Relaxed structures: IrCuAl3

Films of IrCuAl3 with (11-20) faces were cut to different thicknesses. Each has the bulk's composition, and bare surfaces. Indices refer to the conventional cell of the ordered crystal (P3m1). The in-plane lattice was held at the bulk's, and all atoms relaxed.

IrCuAl3 (P3m1), relaxed in PBE (Quantum ESPRESSO):
{"group": "P3m1", "cell": {"a": 4.213, "c": 5.071}, "sites": [["Al", "1a", 0, 0, 0.3478], ["Al", "1b", "1/3", "2/3", 0.042], ["Al", "1c", "2/3", "1/3", 0.6344], ["Cu", "1a", 0, 0, 0.8388], ["Ir", "1c", "2/3", "1/3", 0.137]]}

The (11-20) surface of IrCuAl3 (P3m1), 4.2 Å film, relaxed in PBE (Quantum ESPRESSO):
10
Lattice="5.071 0 0 0 7.2974 0 0 0 15.108" pbc="T T F"
Al 5.021 3.597 6.444
Al 1.813 1.183 6.452
Cu 0.774 6.109 6.491
Ir 4.346 1.173 6.629
Al 3.26 6.182 6.686
Al 3.26 2.534 8.422
Ir 4.346 4.821 8.479
Cu 0.774 2.46 8.617
Al 1.813 4.831 8.656
Al 5.021 7.246 8.664

The (11-20) surface of IrCuAl3 (P3m1), 6.3 Å film, relaxed in PBE (Quantum ESPRESSO):
15
Lattice="5.071 0 0 0 7.2974 0 0 0 17.2159" pbc="T T F"
Al 1.846 1.212 6.457
Al 4.881 3.624 6.459
Ir 4.378 1.196 6.583
Cu 0.777 6.085 6.557
Al 3.277 6.182 6.62
Al 4.977 0.004 8.608
Al 3.332 2.373 8.608
Cu 0.839 2.46 8.608
Al 1.832 4.823 8.608
Ir 4.341 4.822 8.608
Ir 4.378 1.196 10.633
Al 3.277 6.182 10.596
Cu 0.777 6.085 10.658
Al 1.846 1.212 10.759
Al 4.881 3.624 10.757

The (11-20) surface of IrCuAl3 (P3m1), 8.4 Å film, relaxed in PBE (Quantum ESPRESSO):
20
Lattice="5.071 0 0 0 7.2974 0 0 0 19.3239" pbc="T T F"
Al 1.844 1.21 6.449
Al 4.903 3.608 6.454
Ir 4.381 1.2 6.598
Cu 0.77 6.103 6.554
Al 3.277 6.193 6.575
Al 4.882 0.005 8.641
Al 3.32 2.395 8.587
Al 1.851 4.845 8.577
Ir 4.362 4.841 8.588
Cu 0.837 2.438 8.659
Al 1.851 1.197 10.747
Ir 4.362 1.192 10.736
Al 4.882 3.654 10.683
Al 3.32 6.044 10.737
Cu 0.837 6.087 10.665
Al 3.277 2.544 12.749
Ir 4.381 4.849 12.726
Cu 0.77 2.455 12.769
Al 1.844 4.859 12.874
Al 4.903 7.256 12.869
